Sc3Hf4Zr4 (Immm)

The starting structure is a calculated one from the Alexandria database (agm005709384).

Method
r2SCAN: meta-GGA DFT (our DFT code), gave the structure
HSE06: hybrid DFT (our DFT code), at the r2SCAN geometry
PBEsol: plane-wave DFT (our DFT code), relaxed for itself
PET-OMat-S: machine-learned potential, relaxed for itself

Computing times, on virtual CPUs of a shared AMD EPYC server
Method | k-points | One run
r2SCAN (our DFT code) | 9×9×9 | 92 s on 4 CPUs
r2SCAN (VASP) | 9×9×9 | not given
PBEsol (our DFT code) | 9×9×9 | 1.8 min on 2 CPUs
r2SCAN+SOC (our DFT code) | 9×9×9 | 1.8 min on 8 CPUs
TASK (VASP) | 9×9×9 | not given
HSE06 (our DFT code) | 9×9×9 | 1.7 min on 16 CPUs
HSE03 (our DFT code) | 9×9×9 | 91 s on 16 CPUs
PET-OMat-S | n/a | under 1 s on 1 CPU
One run is the wall time to compute the 11-atom cell from scratch, at fixed geometry with those k-points, plus any analysis of its bands, orbitals and charges, which differs between methods.

HSE06 tends to make a metal's bands too wide and its moments too large, so a GGA is often nearer to measurement. The density of states is a broadened average over interpolated bands, and can be 20% or more from the value at the Fermi level itself.

Structure
The crystal is orthorhombic (Immm). Its primitive cell in POSCAR format:
Sc3Hf4Zr4
1.0
-3.2013 0 0
0 4.5054 0
1.6006 -2.2527 -17.7112
Sc Zr Hf
3 4 4
Direct
0 0 0
0.6367 0.6367 0.2734
0.3633 0.3633 0.7266
0.8154 0.8154 0.6308
0.1846 0.1846 0.3692
0.5484 0.5484 0.0968
0.4516 0.4516 0.9032
0.9103 0.9103 0.8206
0.0897 0.0897 0.1794
0.7281 0.7281 0.4562
0.2719 0.2719 0.5438

Properties
Property | r2SCAN | HSE06 | PBEsol | PET-OMat-S
Formation energy (eV/atom) | 0.055 | n/a | 0.036 | 0.049
Volume per atom (Å³) | 23.22 | n/a | 22.15 | 23.14
Bulk modulus (GPa) | n/a | n/a | 85 | 73
Density of states within 0.4 eV of E_F (states/eV per atom) | 1.30 | 1.00 | 1.36 | n/a
Shear modulus (GPa) | n/a | n/a | 37 | 29
Debye temperature from elasticity (K) | n/a | n/a | 251 | 225
Highest phonon at Γ (cm⁻¹) | n/a | n/a | 190 | 172

It has no band gap in r2SCAN, and the states at the Fermi level are mainly Zr d, Hf d and Sc d. It has none in HSE06 or HSE03 either.

Stability
At 0 K, PBEsol finds no imaginary vibration at the zone centre. In r2SCAN it is unstable against its elements.